Crystal record: Na2MgCoF7 (Imma)

The starting structure is that of Na2MgAlF7 (Ima2), with Al replaced by Co.

VASP relaxed the atoms and the lattice in PBE+U, with PBE PAW potentials (F, Na_pv, Mg, Co), a 520 eV cutoff, Gaussian smearing of 0.05 eV, U = 3.32 eV on Co d and 4×4×4 k-points along the computed cell's own vectors. r2SCAN was run once at that geometry, with no U, from the same starting spins. The spins are collinear and spin–orbit coupling is left out, so no moment has an orbital part. An atom's moment is the part within a sphere round it, so the atoms' moments needn't add up to the cell's. In a test, such moments on V to Ni lay typically 0.2 to 0.4 μB from measured ordered moments. In a test, a search of spin orders like the one below ended with antiparallel spins for three in four known antiferromagnets, and with parallel ones for seven in eight ferromagnets.

Computing times, on virtual CPUs of a shared Intel Xeon server
Method | k-points | Work | Runs | Total CPU time
PBE+U (VASP) | 4×4×4 | 1 cell of 22 atoms, relaxed | 9 | 7.6 h
r2SCAN (VASP) | 4×4×4 | 1 cell of 22 atoms, fixed geometry | 1 | 2.3 h
A total includes any relaxation, mostly from another method's geometry, and further runs for band edges, spin states, other properties or references, whose cells and meshes can differ.

The PBE+U formation energy is against the pure elements, each relaxed by the same method but with no U on Co. It includes the fitted corrections of Wang et al. (2021) that the Materials Project uses: −0.462 eV for each F and −1.638 eV for each Co. In a test on known compounds, such values lay typically 0.05 eV per atom from measured enthalpies, and over 0.18 in one case of ten. It doesn't show whether the crystal is stable against other compounds.

Net spin moment of the 22-atom cell: PBE+U gives 0.00 μB, r2SCAN gives 0.00 μB
Formation energy: PBE+U gives −2.984 eV/atom
Volume: PBE+U gives 12.72 Å³ per atom

In PBE+U the state given has antiparallel spins that cancel, and a gap at the computed k-points. Its spins started with sizes of 4 μB on Co. The crystal was first relaxed from a start with parallel spins, and one other pattern of signs was then tried at that geometry. That lay 1 meV per atom of Co below the first state, so it was relaxed in its turn and is the one given. The first had parallel spins, with a net moment of 8.00 μB for this cell. So small a difference leaves the true order open. The same was done from low starting moments on Co, which ended 32 meV per atom higher, with no moment on Co. The relaxation kept the symmetry of the atoms and their starting spins. Any distortions of under 0.02 Å were then averaged out. The crystal started in the space group Ima2 and ended in Imma. That change may belong to this one state at 0 K, and need not be seen in a sample.

The crystal is orthorhombic (Imma). Its 22-atom cell in fractional coordinates:
a, b, c = 7.336, 7.336, 7.336 Å; α, β, γ = 90.35°, 118.85°, 120.75°
F 0.5465 0.9942 0.3211
F 0.6731 0.2254 0.6789
F 0.6731 0.4942 0.9477
F 0.5465 0.7254 0.0523
F 0.1496 0.5973 0.3211
F 0.2762 0.8285 0.6789
F 0.2762 0.0973 0.9477
F 0.1496 0.3285 0.0523
F 0.0668 0.6614 0.9055
F 0.7559 0.1614 0.0945
F 0.6372 0.5028 0.3173
F 0.1855 0.3199 0.6827
F 0.1855 0.0028 0.3656
F 0.6372 0.8199 0.6344
Na 0.9114 0.9114 0.5
Na 0.4114 0.4114 0.5
Na 0.9114 0.9114 0
Na 0.9114 0.4114 0.5
Mg 0.9114 0.4114 0
Mg 0.4114 0.9114 0
Co 0.4114 0.4114 0
Co 0.4114 0.9114 0.5

Spin moments in μB, in the same order of atoms:
PBE+U: −0.10 −0.10 0.10 0.10 −0.10 −0.10 0.10 0.10 0.00 0.00 0.12 0.12 −0.12 −0.12 0.00 0.00 0.00 0.00 0.00 0.00 3.28 −3.28
r2SCAN: −0.10 −0.10 0.10 0.10 −0.10 −0.10 0.10 0.10 0.00 0.00 0.13 0.13 −0.13 −0.13 0.00 0.00 0.00 0.00 0.00 0.00 3.25 −3.25